Relaxed structures: CaTaNO2

In CaTaNO2, one Ta atom in 8 was replaced by Nb, Mo or W. All runs used one cell of 40 atoms, in which the atoms and the lattice relaxed.

CaTaNO2 (I4/mcm), relaxed in r2SCAN+rVV10:
{"group": "I4/mcm", "cell": {"a": 5.44, "c": 8.142}, "sites": [["Ca", "4b", 0, 0.5, 0.25], ["N", "4a", 0, 0, 0.25], ["O", "8h", 0.1765, 0.3235, 0], ["Ta", "4c", 0, 0, 0]]}

Nb substituting for Ta in CaTaNO2 (I4/mcm), 1 in 8, relaxed in r2SCAN:
{"group": "I4/m", "cell": {"a": 7.722, "c": 16.297}, "sites": [["Ca", "16i", 0.2488, 0.2494, 0.1248], ["N", "4e", 0, 0, 0.1246], ["N", "4e", 0, 0, 0.375], ["N", "8g", 0, 0.5, 0.1251], ["Nb", "2a", 0, 0, 0], ["O", "8h", 0.0727, 0.2497, 0.5], ["O", "8h", 0.0732, 0.2512, 0], ["O", "16i", 0.0723, 0.7502, 0.2499], ["Ta", "2b", 0, 0, 0.5], ["Ta", "4c", 0, 0.5, 0], ["Ta", "4d", 0, 0.5, 0.25], ["Ta", "4e", 0, 0, 0.2509]]}

Nb substituting for Ta in CaTaNO2 (I4/mcm), 1 in 8, relaxed in PBEsol:
{"group": "I4/m", "cell": {"a": 7.681, "c": 16.294}, "sites": [["Ca", "16i", 0.2489, 0.2495, 0.1247], ["N", "4e", 0, 0, 0.1246], ["N", "4e", 0, 0, 0.375], ["N", "8g", 0, 0.5, 0.1251], ["Nb", "2a", 0, 0, 0], ["O", "8h", 0.0751, 0.2498, 0.5], ["O", "8h", 0.0753, 0.2508, 0], ["O", "16i", 0.0747, 0.7501, 0.2499], ["Ta", "2b", 0, 0, 0.5], ["Ta", "4c", 0, 0.5, 0], ["Ta", "4d", 0, 0.5, 0.25], ["Ta", "4e", 0, 0, 0.2507]]}

Nb substituting for Ta in CaTaNO2 (I4/mcm), 1 in 8, relaxed in r2SCAN+rVV10:
{"group": "I4/m", "cell": {"a": 7.696, "c": 16.282}, "sites": [["Ca", "16i", 0.2489, 0.2495, 0.1248], ["N", "4e", 0, 0, 0.1247], ["N", "4e", 0, 0, 0.375], ["N", "8g", 0, 0.5, 0.1251], ["Nb", "2a", 0, 0, 0], ["O", "8h", 0.0738, 0.2497, 0.5], ["O", "8h", 0.0743, 0.2511, 0], ["O", "16i", 0.0734, 0.7502, 0.2499], ["Ta", "2b", 0, 0, 0.5], ["Ta", "4c", 0, 0.5, 0], ["Ta", "4d", 0, 0.5, 0.25], ["Ta", "4e", 0, 0, 0.2508]]}

Mo substituting for Ta in CaTaNO2 (I4/mcm), 1 in 8, spin-polarized, relaxed in r2SCAN:
{"group": "I4/m", "cell": {"a": 7.735, "c": 16.24}, "sites": [["Ca", "16i", 0.2446, 0.2474, 0.1231], ["Mo", "2a", 0, 0, 0], ["N", "4e", 0, 0, 0.1199], ["N", "4e", 0, 0, 0.3743], ["N", "8g", 0, 0.5, 0.1256], ["O", "8h", 0.0714, 0.2481, 0.5], ["O", "8h", 0.072, 0.2546, 0], ["O", "16i", 0.0712, 0.7513, 0.2485], ["Ta", "2b", 0, 0, 0.5], ["Ta", "4c", 0, 0.5, 0], ["Ta", "4d", 0, 0.5, 0.25], ["Ta", "4e", 0, 0, 0.2539]]}

Mo substituting for Ta in CaTaNO2 (I4/mcm), 1 in 8, spin-polarized, relaxed in r2SCAN+rVV10:
{"group": "I4/m", "cell": {"a": 7.709, "c": 16.222}, "sites": [["Ca", "16i", 0.245, 0.2477, 0.1232], ["Mo", "2a", 0, 0, 0], ["N", "4e", 0, 0, 0.1201], ["N", "4e", 0, 0, 0.3743], ["N", "8g", 0, 0.5, 0.1256], ["O", "8h", 0.0723, 0.2482, 0.5], ["O", "8h", 0.0729, 0.2544, 0], ["O", "16i", 0.0723, 0.7513, 0.2486], ["Ta", "2b", 0, 0, 0.5], ["Ta", "4c", 0, 0.5, 0], ["Ta", "4d", 0, 0.5, 0.25], ["Ta", "4e", 0, 0, 0.2536]]}

W substituting for Ta in CaTaNO2 (I4/mcm), 1 in 8, spin-polarized, relaxed in PBEsol:
{"group": "I4/m", "cell": {"a": 7.677, "c": 16.257}, "sites": [["Ca", "16i", 0.2495, 0.2499, 0.1248], ["N", "4e", 0, 0, 0.1215], ["N", "4e", 0, 0, 0.3743], ["N", "8g", 0, 0.5, 0.125], ["O", "8h", 0.07, 0.2473, 0], ["O", "8h", 0.0739, 0.2497, 0.5], ["O", "16i", 0.0742, 0.7505, 0.249], ["Ta", "2b", 0, 0, 0.5], ["Ta", "4c", 0, 0.5, 0], ["Ta", "4d", 0, 0.5, 0.25], ["Ta", "4e", 0, 0, 0.251], ["W", "2a", 0, 0, 0]]}

W substituting for Ta in CaTaNO2 (I4/mcm), 1 in 8, spin-polarized, relaxed in r2SCAN+rVV10:
{"group": "I4/m", "cell": {"a": 7.699, "c": 16.234}, "sites": [["Ca", "16i", 0.2477, 0.2488, 0.1241], ["N", "4e", 0, 0, 0.121], ["N", "4e", 0, 0, 0.3742], ["N", "8g", 0, 0.5, 0.1252], ["O", "8h", 0.0694, 0.2496, 0], ["O", "8h", 0.0723, 0.249, 0.5], ["O", "16i", 0.0729, 0.7508, 0.2489], ["Ta", "2b", 0, 0, 0.5], ["Ta", "4c", 0, 0.5, 0], ["Ta", "4d", 0, 0.5, 0.25], ["Ta", "4e", 0, 0, 0.2522], ["W", "2a", 0, 0, 0]]}
